Relaxed structures: BaIn4Sb2

One point defect at a time was put into BaIn4Sb2: In vacancy (6-fold site); Sb interstitial. The perfect cell has 28 atoms. Its lattice was held, and the atoms relaxed.

A neutral In vacancy (6-fold site) in BaIn4Sb2 (C2/m), 28-atom cell, relaxed in PBEsol:
27
Lattice="0 -10.1766 0 5.6562 5.0883 -6.9207 6.254 -5.0883 6.9494" pbc="T T T"
In 5.402 -7.279 -3.506
In 5.402 -2.898 -3.506
In 6.245 0 -3.305
In 3.552 -5.088 -2.291
In 3.452 0 -2.196
In 9.513 -7.434 -1.88
In 9.513 -2.743 -1.88
Sb 7.778 -5.088 -1.224
Sb 8.208 0 -1.215
Sb 2.312 -7.608 -1.112
Sb 2.312 -2.568 -1.112
Ba 0.087 -10.177 0.031
Ba 0.079 -5.088 0.031
Ba 5.916 -7.694 0.057
Ba 5.916 -2.483 0.057
Sb 3.665 -5.088 1.1
Sb 3.689 -10.177 1.161
Sb 9.792 -7.629 1.199
Sb 9.792 -2.548 1.199
In 8.262 -5.088 1.835
In 8.333 -10.177 1.891
In 2.434 -7.634 2.131
In 2.434 -2.543 2.131
In 5.531 -10.177 3.365
In 6.813 -7.494 3.576
In 5.088 -5.088 3.592
In 6.813 -2.682 3.576

A neutral Sb interstitial in BaIn4Sb2 (C2/m), 28-atom cell, relaxed in PBEsol (doubtful: the result may have an error that comes from the set-up or the analysis):
29
Lattice="0 -10.1766 0 5.6562 5.0883 -6.9207 6.254 -5.0883 6.9494" pbc="T T T"
Ba 5.587 -5.02 -6.57
In 8.047 -6.745 -4.058
In 7.199 0.624 -4.052
In 5.631 -2.256 -3.827
In 4.73 -7.609 -3.121
In 5.942 -4.959 -2.94
In 3.028 -4.695 -2.511
Sb 2.009 0.019 -2.283
In 4.917 -0.155 -2.033
In 9.669 -2.418 -1.778
In 9.647 -7.796 -1.571
Sb 8.275 -5.058 -1.333
Sb 7.99 -0.054 -1.311
Sb 2.358 -7.395 -0.997
Sb 2.355 -2.524 -0.623
Ba 11.71 -5.088 -0.119
Ba 6.078 -7.549 0.181
Ba 5.993 -2.673 0.171
Sb 3.483 -5.094 0.701
Sb 3.674 -10.077 0.878
Sb 9.636 -2.567 1.337
Sb 9.546 -7.611 1.479
In 8.07 -10.275 1.776
In 8.069 -5.035 1.752
In 2.777 -7.618 2.271
In 5.354 -10.127 3.215
In 5.216 -5.106 3.188
In 6.558 -12.688 3.804
In 6.768 -7.645 3.849
